Relaxed structures: AuAg2Sn

In AuAg2Sn, a fraction x of the Au atoms was replaced by Cu. Every composition used one cell of 12 atoms with 3 of these sites, and the atoms and the lattice relaxed.

AuAg2Sn (C2/m), relaxed in PBEsol (our DFT code):
{"group": "C2/m", "cell": {"a": 5.831, "b": 5.834, "c": 4.291, "beta": 90.24}, "sites": [["Ag", "4f", 0.25, 0.25, 0.5], ["Au", "2a", 0, 0, 0], ["Sn", "2b", 0, 0.5, 0]]}

AuAg2Sn (C2/m), relaxed in SOGGA (VASP):
{"group": "C2/m", "cell": {"a": 5.798, "b": 5.804, "c": 4.261, "beta": 90.22}, "sites": [["Ag", "4f", 0.25, 0.25, 0.5], ["Au", "2a", 0, 0, 0], ["Sn", "2b", 0, 0.5, 0]]}

CuAu2Ag6Sn3 (C2/m), unstable to distortion according to a learned potential, relaxed in SOGGA (VASP):
{"group": "C2/m", "cell": {"a": 10.214, "b": 5.758, "c": 7.143, "beta": 92.25}, "sites": [["Ag", "4e", 0.25, 0.25, 0], ["Ag", "8j", 0.0816, 0.2476, 0.6722], ["Au", "4i", 0.169, 0.5, 0.3406], ["Cu", "2a", 0, 0, 0], ["Sn", "2b", 0, 0.5, 0], ["Sn", "4i", 0.164, 0, 0.3262]]}

CuAu2Ag6Sn3 (C2/m), unstable to distortion according to a learned potential, relaxed in r2SCAN (our DFT code):
{"group": "C2/m", "cell": {"a": 10.421, "b": 5.84, "c": 7.252, "beta": 92.78}, "sites": [["Ag", "4e", 0.25, 0.25, 0], ["Ag", "8j", 0.081, 0.2469, 0.6733], ["Au", "4i", 0.1694, 0.5, 0.3425], ["Cu", "2a", 0, 0, 0], ["Sn", "2b", 0, 0.5, 0], ["Sn", "4i", 0.1641, 0, 0.3255]]}

CuAu2Ag6Sn3 (C2/m), unstable to distortion according to a learned potential, relaxed in HSE06 (our DFT code):
{"group": "C2/m", "cell": {"a": 10.449, "b": 5.868, "c": 7.279, "beta": 92.59}, "sites": [["Ag", "4e", 0.25, 0.25, 0], ["Ag", "8j", 0.0806, 0.2474, 0.6723], ["Au", "4i", 0.1694, 0.5, 0.339], ["Cu", "2a", 0, 0, 0], ["Sn", "2b", 0, 0.5, 0], ["Sn", "4i", 0.1663, 0, 0.3293]]}

Cu2AuAg6Sn3 (C2/m), unstable to distortion according to a learned potential, relaxed in SOGGA (VASP):
{"group": "C2/m", "cell": {"a": 10.124, "b": 5.708, "c": 7.083, "beta": 92.36}, "sites": [["Ag", "4f", 0.25, 0.25, 0.5], ["Ag", "8j", 0.0847, 0.2524, 0.1623], ["Au", "2c", 0, 0, 0.5], ["Cu", "4i", 0.1641, 0.5, 0.8292], ["Sn", "2d", 0, 0.5, 0.5], ["Sn", "4i", 0.1687, 0, 0.839]]}

Cu2AuAg6Sn3 (C2/m), unstable to distortion according to a learned potential, relaxed in r2SCAN (our DFT code):
{"group": "C2/m", "cell": {"a": 10.318, "b": 5.783, "c": 7.19, "beta": 92.73}, "sites": [["Ag", "4f", 0.25, 0.25, 0.5], ["Ag", "8j", 0.0851, 0.2528, 0.1616], ["Au", "2c", 0, 0, 0.5], ["Cu", "4i", 0.163, 0.5, 0.8276], ["Sn", "2d", 0, 0.5, 0.5], ["Sn", "4i", 0.1688, 0, 0.8393]]}

CuAg2Sn (C2/m), relaxed in PBEsol (our DFT code):
{"group": "C2/m", "cell": {"a": 5.666, "b": 5.674, "c": 4.183, "beta": 90.3}, "sites": [["Ag", "4f", 0.25, 0.25, 0.5], ["Cu", "2a", 0, 0, 0], ["Sn", "2b", 0, 0.5, 0]]}

CuAg2Sn (C2/m), relaxed in SOGGA (VASP):
{"group": "C2/m", "cell": {"a": 5.637, "b": 5.647, "c": 4.16, "beta": 90.31}, "sites": [["Ag", "4f", 0.25, 0.25, 0.5], ["Cu", "2a", 0, 0, 0], ["Sn", "2b", 0, 0.5, 0]]}

CuAg2Sn (C2/m), relaxed in r2SCAN (our DFT code):
{"group": "C2/m", "cell": {"a": 5.709, "b": 5.719, "c": 4.239, "beta": 90.31}, "sites": [["Ag", "4f", 0.25, 0.25, 0.5], ["Cu", "2a", 0, 0, 0], ["Sn", "2b", 0, 0.5, 0]]}
